Ta3Pt2 (I4/mmm)

Ta3Pt2 was derived from Ta3Au2 (I4/mmm) by replacing Au by Pt.

Structure relaxed by r2SCAN in the program VASP. Also run on that structure: RPA@r2SCAN (VASP). Relaxed separately: PBEsol (VASP) and the machine-learned potential MACE-MPA-0.

Computing times, on virtual CPUs of a shared Intel Xeon server
Method | k-points | One run
r2SCAN (VASP) | 11×11×11 | not given
r2SCAN (GPAW) | 11×11×11 | 12 min on 8 CPUs
PBEsol (VASP) | 11×11×11 | not given
SCAN (VASP) | 11×11×11 | not given
TM (VASP) | 11×11×11 | not given
RPA@r2SCAN (VASP) | n/a | not given
MACE-MPA-0 | n/a | under 1 s on 1 CPU
One run is the wall time to compute the 5-atom cell from scratch, at fixed geometry with those k-points, plus any analysis of its bands, orbitals and charges, which differs between methods. The RPA's time for a cell covers about twenty starts of its program, on the primitive cell and several k-meshes, which count as one run.

The RPA's numerical error is about 5 meV per atom in a crystal with a clear gap and 15 in one without, or at times three times that, so it doesn't resolve smaller differences. The density of states is a broadened average over interpolated bands, and can be 20% or more from the value at the Fermi level itself.

The crystal is tetragonal (I4/mmm). Its primitive cell in POSCAR format:
Ta3Pt2
1.0
0 -3.3458 0
-3.3458 0 0
1.6729 -1.6729 -7.5928
Ta Pt
3 2
Direct
0 0 0
0.3907 0.6093 0.2186
0.6093 0.3907 0.7814
0.196 0.804 0.608
0.804 0.196 0.392

Property | Method and value
Formation energy (eV/atom) | r2SCAN gives −0.531, PBEsol gives −0.487, RPA@r2SCAN gives −0.520, MACE-MPA-0 gives −0.512
Volume per atom (Å³) | r2SCAN gives 17.00, PBEsol gives 16.66, MACE-MPA-0 gives 16.95
Bulk modulus (GPa) | MACE-MPA-0 gives 198
Density of states at E_F (states/eV per atom) | r2SCAN gives 0.68, PBEsol gives 0.69

It has no band gap in r2SCAN, and the states at the Fermi level are mainly Ta d and Pt d.

At 0 K, MACE-MPA-0 finds no imaginary vibration in a supercell of 80 atoms.